Relaxed structures: HfO2

The outermost plane of Hf on both faces of a (001) film of HfO2 was replaced by Ge, Zr or W. The film has 15 atoms in its cell. They relaxed, at the in-plane lattice that an earlier step gave it.

A (001) film of HfO2, about 8 Å thick, relaxed in PBEsol (Quantum ESPRESSO):
15
Lattice="4.8107 0 0 0 4.8107 0 0 0 19.3964" pbc="T T F"
O 3.804 1.007 6.498
O 1.007 3.804 6.498
Hf 2.405 2.405 6.675
Hf 0 0 7.951
O 1.471 1.471 8.097
O 3.339 3.339 8.097
O 3.874 0.937 9.698
Hf 2.405 2.405 9.698
O 0.937 3.874 9.698
O 1.471 1.471 11.299
O 3.339 3.339 11.299
Hf 0 0 11.445
Hf 2.405 2.405 12.721
O 3.804 1.007 12.899
O 1.007 3.804 12.899

A (001) film of HfO2, about 8 Å thick, with Ge for the outermost Hf, relaxed in PBEsol (Quantum ESPRESSO):
15
Lattice="4.8107 0 0 0 4.8107 0 0 0 19.3537" pbc="T T F"
O 3.635 1.176 6.57
O 1.176 3.635 6.57
Ge 2.405 2.405 6.878
Hf 0 0 7.95
O 1.451 1.451 8.116
O 3.36 3.36 8.116
O 3.901 0.91 9.677
Hf 2.405 2.405 9.677
O 0.91 3.901 9.677
O 1.451 1.451 11.238
O 3.36 3.36 11.238
Hf 0 0 11.404
Ge 2.405 2.405 12.476
O 3.635 1.176 12.783
O 1.176 3.635 12.783

A (001) film of HfO2, about 8 Å thick, with Zr for the outermost Hf, relaxed in PBEsol (Quantum ESPRESSO):
15
Lattice="4.8107 0 0 0 4.8107 0 0 0 19.3537" pbc="T T F"
O 3.809 1.002 6.478
O 1.002 3.809 6.478
Zr 2.405 2.405 6.634
Hf 0 0 7.941
O 1.471 1.471 8.08
O 3.34 3.34 8.08
O 3.874 0.936 9.677
Hf 2.405 2.405 9.677
O 0.936 3.874 9.677
O 1.471 1.471 11.274
O 3.34 3.34 11.274
Hf 0 0 11.413
Zr 2.405 2.405 12.72
O 3.809 1.002 12.876
O 1.002 3.809 12.876

A (001) film of HfO2, about 8 Å thick, with W for the outermost Hf, relaxed in PBEsol (Quantum ESPRESSO):
15
Lattice="4.8107 0 0 0 4.8107 0 0 0 19.3537" pbc="T T F"
O 3.705 1.105 6.6
O 1.105 3.705 6.6
W 2.405 2.405 6.871
Hf 0 0 8.022
O 1.389 1.389 8.122
O 3.422 3.422 8.122
O 3.876 0.935 9.677
Hf 2.405 2.405 9.677
O 0.935 3.876 9.677
O 1.389 1.389 11.232
O 3.422 3.422 11.232
Hf 0 0 11.332
W 2.405 2.405 12.483
O 3.705 1.105 12.754
O 1.105 3.705 12.754
